Relaxed structures: CsNaTiO3

In CsNaTiO3, one O atom in 18 (6-fold site) was replaced by H, P or S. All runs used one cell of 36 atoms, in which the atoms and the lattice relaxed.

CsNaTiO3 (Cmcm), relaxed in HSE06:
{"group": "Cmcm", "cell": {"a": 6.012, "b": 11.359, "c": 5.606}, "sites": [["Cs", "4c", 0, 0.2328, 0.75], ["Na", "4c", 0, 0.072, 0.25], ["O", "4c", 0, 0.2987, 0.25], ["O", "8e", 0.2098, 0.5, 0], ["Ti", "4c", 0, 0.4518, 0.25]]}

CsNaTiO3 (Cmcm), relaxed in PBEsol:
{"group": "Cmcm", "cell": {"a": 5.977, "b": 11.164, "c": 5.597}, "sites": [["Cs", "4c", 0, 0.2334, 0.75], ["Na", "4c", 0, 0.0739, 0.25], ["O", "4c", 0, 0.2944, 0.25], ["O", "8e", 0.2118, 0.5, 0], ["Ti", "4c", 0, 0.4513, 0.25]]}

CsNaTiO3 (Cmcm), relaxed in r2SCAN:
{"group": "Cmcm", "cell": {"a": 6.007, "b": 11.207, "c": 5.627}, "sites": [["Cs", "4c", 0, 0.2317, 0.75], ["Na", "4c", 0, 0.0736, 0.25], ["O", "4c", 0, 0.2955, 0.25], ["O", "8e", 0.2115, 0.5, 0], ["Ti", "4c", 0, 0.4516, 0.25]]}

CsNaTiO3 (Cmcm), relaxed in r2SCAN+D3(BJ)-ATM:
{"group": "Cmcm", "cell": {"a": 5.986, "b": 11.118, "c": 5.617}, "sites": [["Cs", "4c", 0, 0.2314, 0.25], ["Na", "4c", 0, 0.0742, 0.75], ["O", "4c", 0, 0.2942, 0.75], ["O", "8e", 0.2121, 0.5, 0], ["Ti", "4c", 0, 0.4514, 0.75]]}

H substituting for O (6-fold site) in CsNaTiO3 (Cmcm), 1 in 18, spin-polarized, relaxed in HSE06:
36
Lattice="-6.1564 0 5.7974 2.8485 -5.7091 5.5508 2.8485 5.7091 5.5508" pbc="T T T"
Na -0.044 -0.82 1.42
O -1.822 -0.12 2.804
Cs -0.115 -2.662 4.225
Na -0.115 0.793 4.225
Ti -3.091 -0.559 4.282
O 1.592 -0.12 5.645
O -1.851 0.091 5.563
O -4.41 -0.141 5.734
O 2.79 2.307 6.943
Cs 2.808 -3.059 6.982
Na -0.186 -0.82 7.029
Ti 2.807 0.561 6.965
Cs -0.189 2.65 7.018
O -0.171 -3.402 7.057
Ti -3.193 0.409 7.123
H -3.193 2.274 7.123
O 4.036 -0.075 8.331
O 1.514 0.11 8.419
O -1.976 -0.141 8.513
O -4.535 0.091 8.684
O 2.734 -2.271 9.776
Ti 2.734 -0.53 9.776
Na -0.275 0.824 9.842
O -0.266 3.402 9.83
Cs -0.268 -2.669 9.859
Cs -3.27 3.04 9.939
O -3.271 -2.307 9.968
Ti -3.295 -0.559 9.965
O 3.953 0.11 11.132
O 1.431 -0.075 11.22
O -2.055 0.122 11.32
Ti 2.66 0.561 12.586
Na -0.345 -0.643 12.674
Cs -0.345 2.68 12.674
O 1.366 0.122 14.028
Na -0.415 0.824 15.506

H substituting for O (6-fold site) in CsNaTiO3 (Cmcm), 1 in 18, spin-polarized, relaxed in PBEsol:
36
Lattice="-6.1825 0 5.8364 2.7555 -5.6358 5.4771 2.7555 5.6358 5.4771" pbc="T T T"
Na -0.054 -0.831 1.435
O -1.812 -0.161 2.836
Cs -0.168 -2.654 4.198
Na -0.168 0.854 4.198
Ti -3.124 -0.554 4.315
O 1.476 -0.161 5.559
O -1.94 0.286 5.584
O -4.454 -0.255 5.798
O 2.671 2.309 6.85
Cs 2.694 -2.997 6.895
Ti 2.681 0.55 6.867
O -0.251 -3.327 7.023
Na -0.282 -0.831 6.96
Cs -0.274 2.639 6.977
Ti -3.259 0.398 7.116
H -3.259 2.241 7.116
O 3.905 -0.118 8.222
O 1.375 0.141 8.329
O -2.065 -0.255 8.434
O -4.578 0.286 8.648
O 2.588 -2.282 9.675
Ti 2.588 -0.529 9.675
Cs -0.39 -2.626 9.793
Na -0.398 0.83 9.767
O -0.356 3.317 9.792
O -3.407 -2.319 9.917
Ti -3.394 -0.554 9.916
Cs -3.373 3.009 9.916
O 3.8 0.141 11.02
O 1.27 -0.118 11.128
O -2.176 0.142 11.256
Ti 2.494 0.55 12.483
Na -0.504 -0.687 12.593
Cs -0.504 2.596 12.593
O 1.168 0.142 13.93
Na -0.61 0.83 15.418

H substituting for O (6-fold site) in CsNaTiO3 (Cmcm), 1 in 18, spin-polarized, relaxed in r2SCAN:
36
Lattice="-6.1454 0 5.8067 2.8592 -5.6155 5.5766 2.8592 5.6155 5.5766" pbc="T T T"
Na -0.039 -0.825 1.428
O -1.806 -0.105 2.818
Cs -0.107 -2.606 4.24
Na -0.107 0.819 4.24
Ti -3.081 -0.548 4.297
O -1.832 0.095 5.588
O -4.405 -0.117 5.75
O 1.592 -0.105 5.662
Cs 2.818 -3.024 7.008
Ti 2.823 0.551 6.995
O 2.81 2.307 6.976
Cs -0.172 2.591 7.049
O -0.164 -3.309 7.08
Na -0.175 -0.825 7.052
Ti -3.179 0.42 7.143
H -3.179 2.273 7.143
O 4.062 -0.075 8.372
O 1.522 0.093 8.448
O -1.954 -0.117 8.537
O -4.527 0.095 8.698
O 2.752 -2.284 9.817
Ti 2.752 -0.532 9.817
Cs -0.248 -2.613 9.895
Na -0.253 0.831 9.882
O -0.244 3.309 9.874
O -3.255 -2.306 9.989
Ti -3.278 -0.548 9.989
Cs -3.251 3.002 9.968
O 3.983 0.093 11.185
O 1.443 -0.075 11.261
O -2.022 0.106 11.361
Ti 2.682 0.551 12.638
Na -0.32 -0.678 12.72
Cs -0.32 2.621 12.72
O 1.382 0.106 14.079
Na -0.387 0.831 15.558

H substituting for O (6-fold site) in CsNaTiO3 (Cmcm), 1 in 18, spin-polarized, relaxed in r2SCAN+D3(BJ)-ATM:
36
Lattice="-6.1208 0 5.7932 2.8521 -5.5643 5.5682 2.8521 5.5643 5.5682" pbc="T T T"
Na -0.036 -0.823 1.425
O -1.794 -0.101 2.815
Cs -0.104 -2.576 4.232
Na -0.104 0.824 4.232
Ti -3.068 -0.543 4.289
O -1.818 0.097 5.58
O -4.39 -0.107 5.736
O 1.585 -0.101 5.65
Cs 2.815 -3.003 6.995
Na -0.172 -0.823 7.04
Ti 2.817 0.546 6.985
O 2.805 2.3 6.966
Cs -0.171 2.562 7.038
O -0.161 -3.264 7.067
Ti -3.165 0.427 7.129
H -3.165 2.275 7.129
O 4.056 -0.078 8.36
O 1.517 0.089 8.433
O -1.939 -0.107 8.522
O -4.511 0.097 8.678
O 2.748 -2.283 9.801
Ti 2.748 -0.533 9.801
Cs -0.244 -2.587 9.878
Na -0.246 0.829 9.867
Cs -3.233 2.977 9.948
O -0.238 3.265 9.86
O -3.239 -2.299 9.966
Ti -3.261 -0.543 9.969
O 1.44 -0.078 11.241
O 3.979 0.089 11.168
O -2.004 0.1 11.341
Ti 2.679 0.546 12.617
Na -0.312 -0.697 12.697
Cs -0.312 2.593 12.697
O 1.38 0.1 14.054
Na -0.379 0.829 15.527

P substituting for O (6-fold site) in CsNaTiO3 (Cmcm), 1 in 18, spin-polarized, relaxed in HSE06:
36
Lattice="-6.0626 0 5.6592 2.883 -6.7584 5.5004 2.883 6.7584 5.5004" pbc="T T T"
Na -0.039 -0.447 1.431
O -1.765 -0.092 2.79
Ti -2.987 -0.664 4.197
Na -0.074 0.636 4.165
O 1.616 -0.092 5.54
O -1.83 0.105 5.562
O -4.299 -0.403 5.706
O 2.959 2.282 6.838
Cs 2.564 -3.243 6.915
Na -0.109 -0.447 6.899
Ti 2.904 0.549 6.869
Cs 0.171 3.516 6.916
O -0.225 -4.477 6.992
Ti -3.105 0.325 6.995
P -3.105 2.726 6.995
O 4.109 -0.049 8.249
O -1.912 -0.403 8.283
O 1.585 0.114 8.3
O -4.38 0.105 8.428
Cs -0.244 -2.909 9.433
O 2.809 -2.261 9.665
Ti 2.809 -0.529 9.665
Na -0.237 0.563 9.698
Cs 2.809 3.236 9.665
O 0.02 4.366 9.71
O -3.348 -2.392 9.78
Ti -3.224 -0.664 9.792
Cs -3.084 3.849 10.057
O 4.033 0.114 11.031
O -1.934 -0.065 11.095
O 1.509 -0.049 11.082
Na -0.223 -0.823 12.495
Ti 2.713 0.549 12.461
Cs -0.223 3.235 12.495
O 1.489 -0.065 13.896
Na -0.208 0.563 15.292

P substituting for O (6-fold site) in CsNaTiO3 (Cmcm), 1 in 18, spin-polarized, relaxed in PBEsol (doubtful: it relaxed to a cell whose proportions differ from the given one's by over 8%):
36
Lattice="-6.0738 0 5.6717 2.9288 -6.0019 5.5558 2.9288 6.0019 5.5558" pbc="T T T"
Na -0.046 -0.703 1.441
O -1.775 -0.069 2.813
Cs -0.054 -2.891 4.196
Ti -3.05 -0.649 4.198
Na -0.054 0.706 4.196
O -1.811 -0.092 5.604
O 1.667 -0.069 5.579
O -4.335 -0.344 5.679
Cs 0.168 2.98 6.926
O -0.149 -3.688 6.975
Cs 2.653 -3.022 7.021
Na -0.062 -0.703 6.95
Ti -3.091 0.247 7.032
Ti 2.944 0.567 6.954
O 2.97 2.314 6.972
P -3.091 2.57 7.032
O 1.627 0.067 8.349
O -1.847 -0.344 8.384
O 4.169 0.044 8.357
O -4.371 -0.092 8.46
Cs -0.135 -2.658 9.581
Na -0.181 0.838 9.709
O -0.097 3.601 9.706
O 2.875 -2.237 9.752
Ti 2.875 -0.491 9.752
O -3.156 -2.401 9.914
Ti -3.132 -0.649 9.866
Cs -3.118 3.344 10.038
O 1.58 0.044 11.147
O -1.881 0.07 11.177
O 4.123 0.067 11.154
Ti 2.805 0.567 12.549
Na -0.162 -0.634 12.587
Cs -0.162 2.8 12.587
O 1.557 0.07 13.998
Na -0.143 0.838 15.466

P substituting for O (6-fold site) in CsNaTiO3 (Cmcm), 1 in 18, spin-polarized, relaxed in r2SCAN:
36
Lattice="-6.085 0 5.6978 2.9102 -6.344 5.5556 2.9102 6.344 5.5556" pbc="T T T"
Na -0.04 -0.547 1.447
O -1.774 -0.073 2.818
Cs -0.066 -3.105 4.202
Ti -3.039 -0.63 4.222
Na -0.066 0.685 4.202
O 1.641 -0.073 5.586
O -1.823 0.027 5.616
O -4.34 -0.344 5.722
O -0.194 -4.066 6.973
Cs 2.596 -3.144 6.99
Na -0.092 -0.547 6.957
Ti 2.932 0.539 6.959
O 2.972 2.278 6.987
Cs 0.182 3.2 6.97
Ti -3.109 0.313 7.051
P -3.109 2.673 7.051
O 4.151 -0.042 8.347
O -1.877 -0.344 8.38
O 1.601 0.055 8.368
O -4.394 0.027 8.487
Cs -0.195 -2.777 9.525
O 2.844 -2.284 9.758
Ti 2.844 -0.543 9.758
Na -0.198 0.67 9.763
O -0.068 3.972 9.761
O -3.239 -2.372 9.897
Ti -3.178 -0.63 9.88
Cs -3.112 3.567 10.133
O 4.087 0.055 11.148
O -1.906 0.029 11.198
O 1.537 -0.042 11.169
Na -0.198 -0.741 12.607
Ti 2.756 0.539 12.556
Cs -0.198 2.977 12.607
O 1.509 0.029 14.016
Na -0.199 0.67 15.45

S substituting for O (6-fold site) in CsNaTiO3 (Cmcm), 1 in 18, relaxed in HSE06:
36
Lattice="-6.0075 0 5.5881 2.9668 -6.5443 5.5486 2.9668 6.5443 5.5486" pbc="T T T"
Na -0.028 -0.501 1.422
O -1.745 -0.021 2.793
Cs -0.018 -3.242 4.171
Ti -2.977 -0.625 4.169
Na -0.018 0.63 4.171
O 1.709 -0.021 5.55
O -4.256 -0.178 5.625
O -1.757 -0.047 5.585
O -0.117 -4.273 6.933
Na -0.009 -0.501 6.921
Ti 3.007 0.539 6.939
Cs 0.199 3.301 6.935
Cs 2.73 -3.244 6.956
Ti -3.022 0.421 6.965
O 3.047 2.271 6.958
S -3.022 2.702 6.965
O -1.789 -0.178 8.305
O -4.287 -0.047 8.345
O 1.702 0.009 8.326
O 4.23 -0.034 8.326
Cs -0.085 -2.876 9.456
O 2.948 -2.299 9.72
Ti 2.948 -0.57 9.72
Na -0.069 0.596 9.732
O 0.037 4.187 9.715
O -3.115 -2.358 9.764
Ti -3.067 -0.625 9.762
Cs -2.993 3.668 10.023
O -1.78 -0.053 11.11
O 1.666 -0.034 11.114
O 4.195 0.009 11.114
Na -0.055 -0.814 12.514
Ti 2.89 0.539 12.501
Cs -0.055 3.128 12.514
O 1.669 -0.053 13.918
Na -0.042 0.596 15.296

S substituting for O (6-fold site) in CsNaTiO3 (Cmcm), 1 in 18, relaxed in PBEsol (doubtful: it relaxed to a cell whose proportions differ from the given one's by over 8%):
36
Lattice="-6.0119 0 5.6094 2.9978 -5.8764 5.6007 2.9978 5.8764 5.6007" pbc="T T T"
Na -0.03 -0.762 1.449
O -1.74 -0.01 2.809
Cs -0.004 -2.794 4.203
Ti -3 -0.623 4.175
Na -0.004 0.757 4.203
O -4.269 -0.208 5.639
O -1.745 -0.169 5.612
O 1.732 -0.01 5.597
Cs 0.182 2.844 6.949
O -0.05 -3.573 6.959
Na 0.021 -0.762 6.956
Ti -3.01 0.32 7.007
Ti 3.024 0.557 7.008
O 3.039 2.303 7.047
S -3.01 2.544 7.007
Cs 2.807 -3.033 7.057
O -4.275 -0.169 8.403
O -1.751 -0.208 8.376
O 1.728 -0.004 8.383
O 4.268 0.059 8.421
Cs -0.014 -2.589 9.587
Na -0.046 0.854 9.745
O -0.003 3.501 9.727
O 2.994 -2.265 9.803
Ti -3.02 -0.623 9.84
Ti 2.994 -0.518 9.803
O -3.019 -2.375 9.889
Cs -3.008 3.287 10.029
O -1.749 0.038 11.184
O 4.259 -0.004 11.224
O 1.72 0.059 11.186
Na -0.012 -0.64 12.608
Ti 2.963 0.557 12.599
Cs -0.012 2.767 12.608
O 1.725 0.038 14.032
Na 0.022 0.854 15.471

S substituting for O (6-fold site) in CsNaTiO3 (Cmcm), 1 in 18, relaxed in r2SCAN (doubtful: it relaxed to a cell whose proportions differ from the given one's by over 8%):
36
Lattice="-6.0375 0 5.6369 3.0039 -5.982 5.621 3.0039 5.982 5.621" pbc="T T T"
Na -0.027 -0.704 1.45
O -1.75 -0.012 2.822
Cs -0.007 -2.826 4.22
Ti -3.013 -0.614 4.197
Na -0.007 0.735 4.22
O -1.756 -0.143 5.64
O 1.735 -0.012 5.617
O -4.288 -0.183 5.667
O -0.068 -3.698 6.978
Na 0.012 -0.704 6.99
Ti -3.026 0.349 7.038
Ti 3.036 0.544 7.038
S -3.026 2.585 7.038
Cs 0.195 2.878 6.991
Cs 2.794 -3.104 7.07
O 3.057 2.284 7.082
O -1.764 -0.183 8.409
O -4.297 -0.143 8.436
O 1.729 -0.008 8.418
O 4.28 0.032 8.451
Cs -0.028 -2.632 9.604
O 2.996 -2.277 9.841
Ti 2.996 -0.535 9.841
Na -0.046 0.806 9.8
O -0.007 3.62 9.779
O -3.041 -2.362 9.918
Ti -3.039 -0.614 9.879
Cs -3.021 3.35 10.094
O -1.76 0.031 11.231
O 1.713 0.032 11.231
O 4.264 -0.008 11.264
Ti 2.957 0.544 12.644
Na -0.022 -0.666 12.659
Cs -0.022 2.802 12.659
O 1.716 0.031 14.087
Na 0.001 0.806 15.518

S substituting for O (6-fold site) in CsNaTiO3 (Cmcm), 1 in 18, relaxed in r2SCAN+D3(BJ)-ATM (doubtful: it relaxed to a cell whose proportions differ from the given one's by over 8%):
36
Lattice="-6.0308 0 5.6379 3.0037 -5.8095 5.6253 3.0037 5.8095 5.6253" pbc="T T T"
Na -0.026 -0.779 1.459
O -1.746 -0.007 2.822
Cs -0.006 -2.723 4.222
Ti -3.011 -0.605 4.197
Na -0.006 0.789 4.222
O -1.751 -0.148 5.639
O 1.734 -0.007 5.623
O -4.285 -0.183 5.667
O -0.057 -3.521 6.976
Na 0.014 -0.779 6.986
Ti -3.021 0.335 7.041
Ti 3.031 0.546 7.045
S -3.021 2.554 7.041
Cs 0.179 2.751 6.991
Cs 2.813 -3.058 7.078
O 3.049 2.288 7.094
O -1.758 -0.183 8.415
O -4.292 -0.148 8.444
O 1.73 -0.014 8.422
O 4.277 0.045 8.461
Cs -0.018 -2.564 9.626
O 2.998 -2.277 9.847
Ti 2.998 -0.531 9.847
Na -0.043 0.85 9.793
O -0.011 3.456 9.779
O -3.028 -2.354 9.928
Ti -3.031 -0.605 9.885
Cs -3.02 3.245 10.082
O 1.719 0.045 11.234
O -1.757 0.05 11.237
O 4.266 -0.014 11.273
Ti 2.965 0.546 12.65
Na -0.018 -0.605 12.666
Cs -0.018 2.708 12.666
O 1.722 0.05 14.095
Na 0.008 0.85 15.54
